NbVW2Ge4Si4 (Pmma)

NbVW2Ge4Si4 was built from VWGe2Si2 (Cmmm; itself made from WSi2 by substitution) by making a 2 + 2 superlattice of V and Nb (100) planes (on the ordered crystal's own axes).

Method
VASP relaxed the cell in PBE, with PBE PAW potentials (Si, V_sv, Ge_d, Nb_sv, W_sv), a 500 eV cutoff, Gaussian smearing of 0.1 eV. A copy was also relaxed with the machine-learned potential PET-OMat-S.

Computing times, on virtual CPUs of a shared server
Method | k-points | One run
PBE (VASP) | 6×4×3 | 2.9 min on 12 CPUs
PET-OMat-S | n/a | under 1 s on 1 CPU
One run is the wall time to compute the 24-atom cell from scratch, at fixed geometry with those k-points, plus any analysis of its bands, orbitals and charges, which differs between methods.

The density of states is a broadened average over interpolated bands, and can be 20% or more from the value at the Fermi level itself.

Structure
data_NbVW2Ge4Si4
_symmetry_space_group_name_H-M 'Pmma'
_symmetry_Int_Tables_number 51
_cell_length_a 8.138
_cell_length_b 4.653
_cell_length_c 9.278
_cell_angle_alpha 90
_cell_angle_beta 90
_cell_angle_gamma 90
loop_
_atom_site_label
_atom_site_fract_x
_atom_site_fract_y
_atom_site_fract_z
Si1 0.0871 0.5 0.1248
Si2 0.0914 0.5 0.6249
Nb1 0.25 0 0.1257
V1 0.25 0 0.6241
Ge1 0.5837 0 0.1295
Ge2 0.0809 0 0.3789
W1 0.75 0.5 0.1258
W2 0.25 0.5 0.3758

Properties
Method | Formation energy (eV/atom) | Volume per atom (Å³) | Bulk modulus (GPa) | Density of states within 0.4 eV of E_F (states/eV per atom)
PBE | −0.210 | 14.64 | n/a | 0.31
PET-OMat-S | −0.198 | 14.65 | 169 | n/a

It has no band gap in PBE, and the states at the Fermi level are mainly V d and W d.

Stability
At 0 K, PET-OMat-S finds no imaginary vibration in a supercell of 48 atoms.